Relaxed structures: SiSn

The crystal structure of SiSn was changed from Cm to rocksalt, NiAs type or wurtzite. The composition was held, and the atoms and the lattice relaxed within each structure's symmetry.

SiSn (Cm), relaxed in PBE (Quantum ESPRESSO):
{"group": "Cm", "cell": {"a": 10.343, "b": 10.908, "c": 3.136, "beta": 90.46}, "sites": [["Si", "2a", 0.029, 0, 0.046], ["Si", "2a", 0.2234, 0, 0.6064], ["Si", "4b", 0.2506, 0.2314, 0.5904], ["Sn", "2a", 0.2694, 0.5, 0.7105], ["Sn", "2a", 0.4774, 0, 0.95], ["Sn", "4b", 0.4998, 0.259, 0.2532]]}

SiSn (P63/mmc), relaxed in PBE (Quantum ESPRESSO):
{"group": "P6_3/mmc", "cell": {"a": 3.861, "c": 7.108}, "sites": [["Si", "2c", "1/3", "2/3", 0.25], ["Sn", "2a", 0, 0, 0]]}
